Monoclinic AlB3Sb2As2 from first principles

This crystal was derived from AlB3As4 (Cm; itself made from BAs by substitution) by replacing 50% of the As by Sb in an ordered pattern.

Method
The geometry is from r2SCAN (our DFT code, 500 eV cutoff) under symmetry constraints. Single-point runs followed with the hybrid HSE06 (our DFT code) and the hybrid B3LYP+SOC (our DFT code). Values from PBEsol (our DFT code) follow a separate relaxation.

Computing times, on virtual CPUs of a shared Intel Xeon server
Method | k-points | One run
r2SCAN (our DFT code) | 11×11×6 | 2.3 min on 2 CPUs
r2SCAN (VASP) | 11×11×6 | not given
PBEsol (our DFT code) | 11×11×6 | 3.4 min on 1 CPU
rSCAN (VASP) | 11×11×6 | not given
HSE06 (our DFT code) | 6×6×4 | 2.5 min on 2 CPUs
B3LYP+SOC (our DFT code) | 6×6×4 | 5.5 min on 8 CPUs
One run is the wall time to compute the 8-atom cell from scratch, at fixed geometry with those k-points, plus any analysis of its bands, orbitals and charges, which differs between methods.

B3LYP is a global hybrid with parameters that were fitted to molecules.

Structure
{"space_group": "Cm (No. 8)", "abc_angstrom": [12.276, 3.676, 6.558], "angles": [90, 99.65, 90], "sites": [["B", "2a", 0.7001, 0, 0.5916], ["B", "2a", 0.4334, 0, 0.8253], ["B", "2a", 0.1748, 0, 0.0312], ["Al", "2a", 0.9411, 0, 0.2942], ["As", "2a", 0.0009, 0, 0.9698], ["Sb", "2a", 0.7287, 0, 0.2368], ["Sb", "2a", 0.5134, 0, 0.542], ["As", "2a", 0.2577, 0, 0.7592]]}

Al has 1 As at 2.36 and 3 Sb at 2.51 to 2.57 Å.

Stability
At 0 K, the machine-learned potential PET-OMat-S finds no imaginary vibration in a supercell of 64 atoms. In r2SCAN it is unstable against its elements.

Properties
Band gap (eV): r2SCAN gives 0.00, HSE06 gives 0.33, PBEsol gives 0.00, B3LYP+SOC gives 0.90
Formation energy (eV/atom): r2SCAN gives 0.220, PBEsol gives 0.284
Volume per atom (Å³): r2SCAN gives 18.23, PBEsol gives 17.88

It has no band gap in r2SCAN.